Trigonal HfZrCN from first principles

HfZrCN was derived from HfZrN2 (P63/mmc) by making a 4 + 4 superlattice of N and C (0001) planes (on the ordered crystal's own axes).

How was it computed?
Structure relaxed by r2SCAN in the program VASP. Relaxed separately: PBEsol (VASP) and the machine-learned potential PET-OMat-S.

Computing times, on virtual CPUs of a shared Intel Xeon server
Method | k-points | One run
r2SCAN (VASP) | 12×12×2 | 5.3 min on 8 CPUs
PBEsol (VASP) | 12×12×2 | 4.6 min on 4 CPUs
r2SCAN-L (VASP) | 12×12×2 | 6.5 min on 4 CPUs
PET-OMat-S | n/a | under 1 s on 1 CPU
One run is the wall time to compute the 16-atom cell from scratch, at fixed geometry with those k-points, plus any analysis of its bands, orbitals and charges, which differs between methods.

The formation energy's elemental references include diamond-cubic C. The density of states is a broadened average over interpolated bands, and can be 20% or more from the value at the Fermi level itself.

Where are the atoms?
The crystal is trigonal (P-3m1). Its primitive cell in extended XYZ format, in Å:
16
Lattice="3.2413 0 0 -1.6206 2.807 0 0 0 21.6191" pbc="T T T"
C 0 1.871 6.619
C 1.621 0.936 15
C 1.621 0.936 12.143
C 0 1.871 9.476
N 0 1.871 17.575
N 1.621 0.936 4.044
N 1.621 0.936 1.216
N 0 1.871 20.403
Zr 0 1.871 2.665
Zr 0 1.871 13.514
Zr 1.621 0.936 8.105
Zr 1.621 0.936 18.954
Hf 0 0 0
Hf 0 0 10.81
Hf 0 0 5.39
Hf 0 0 16.229

What is known of its stability?
At 0 K, PET-OMat-S finds no imaginary vibration in a supercell of 64 atoms.

What does the calculation predict?
Method | Formation energy (eV/atom) | Volume per atom (Å³) | Bulk modulus (GPa) | Density of states within 0.4 eV of E_F (states/eV per atom)
r2SCAN | −1.544 | 12.29 | n/a | 0.22
PBEsol | −1.457 | 12.04 | n/a | 0.23
PET-OMat-S | −1.355 | 12.40 | 222 | n/a

It has no band gap in r2SCAN.